Relaxed structures: HfTiSnS6

The Ti and Hf atoms of HfTiSnS6 were arranged in different patterns on the sites that they share. All patterns used one cell of 18 atoms with 4 of these sites, and the atoms and the lattice relaxed.

HfTiSnS6 (R3), relaxed in HSE06+D3 (VASP):
{"group": "R3", "cell": {"a": 6.172, "c": 18.028}, "sites": [["Hf", "3a", 0, 0, 0.6668], ["S", "9b", 0.014, 0.3461, 0.746], ["S", "9b", 0.0148, 0.6686, 0.5874], ["Sn", "3a", 0, 0, 0.3331], ["Ti", "3a", 0, 0, 0.0002]]}

HfTiSnS6 (R3), relaxed in rev-vdW-DF2 (Quantum ESPRESSO):
{"group": "R3", "cell": {"a": 6.21, "c": 17.514}, "sites": [["Hf", "3a", 0, 0, 0.3329], ["S", "9b", 0.0041, 0.3204, 0.917], ["S", "9b", 0.0045, 0.6834, 0.083], ["Sn", "3a", 0, 0, 0.6663], ["Ti", "3a", 0, 0, 0.0009]]}

HfTiSnS6 (R3), relaxed in r2SCAN+D3(BJ) (VASP):
{"group": "R3", "cell": {"a": 6.192, "c": 17.558}, "sites": [["Hf", "3a", 0, 0, 0.3331], ["S", "9b", 0.0019, 0.322, 0.9183], ["S", "9b", 0.0029, 0.681, 0.0817], ["Sn", "3a", 0, 0, 0.667], ["Ti", "3a", 0, 0, 0.9998]]}

HfTiSnS6 (R-3), R-3 order with 100% unlike pairs, relaxed in rev-vdW-DF2 (Quantum ESPRESSO):
{"group": "R-3", "cell": {"a": 6.21, "c": 35.061}, "sites": [["Hf", "6c", 0, 0, 0.4166], ["S", "18f", 0.0034, 0.6825, 0.0418], ["S", "18f", 0.0052, 0.3208, 0.1248], ["Sn", "6c", 0, 0, 0.2496], ["Ti", "6c", 0, 0, 0.0829]]}

HfTiSnS6 (R-3), R-3 order with 100% unlike pairs, relaxed in r2SCAN+D3(BJ) (VASP):
{"group": "R-3", "cell": {"a": 6.192, "c": 35.133}, "sites": [["Hf", "6c", 0, 0, 0.4166], ["S", "18f", 0.0018, 0.6799, 0.0425], ["S", "18f", 0.0031, 0.3221, 0.1241], ["Sn", "6c", 0, 0, 0.2498], ["Ti", "6c", 0, 0, 0.0831]]}

HfTiSnS6 (R-3), R-3 order with 0% unlike pairs, relaxed in HSE06+D3 (VASP):
{"group": "R-3", "cell": {"a": 6.178, "c": 36.108}, "sites": [["Hf", "6c", 0, 0, 0.1667], ["S", "18f", 0.0002, 0.336, 0.5408], ["S", "18f", 0.0011, 0.6535, 0.9616], ["Sn", "3a", 0, 0, 0], ["Sn", "3b", 0, 0, 0.5], ["Ti", "6c", 0, 0, 0.3344]]}

HfTiSnS6 (R-3), R-3 order with 0% unlike pairs, relaxed in rev-vdW-DF2 (Quantum ESPRESSO):
{"group": "R-3", "cell": {"a": 6.223, "c": 35.098}, "sites": [["Hf", "6c", 0, 0, 0.1667], ["S", "18f", 0.0001, 0.3386, 0.5427], ["S", "18f", 0.0045, 0.6531, 0.96], ["Sn", "3a", 0, 0, 0], ["Sn", "3b", 0, 0, 0.5], ["Ti", "6c", 0, 0, 0.3385]]}

HfTiSnS6 (R-3), R-3 order with 0% unlike pairs, relaxed in r2SCAN+D3(BJ) (VASP):
{"group": "R-3", "cell": {"a": 6.2, "c": 35.131}, "sites": [["Hf", "6c", 0, 0, 0.1667], ["S", "18f", 0.0002, 0.3367, 0.542], ["S", "18f", 0.0029, 0.6551, 0.9604], ["Sn", "3a", 0, 0, 0], ["Sn", "3b", 0, 0, 0.5], ["Ti", "6c", 0, 0, 0.3365]]}
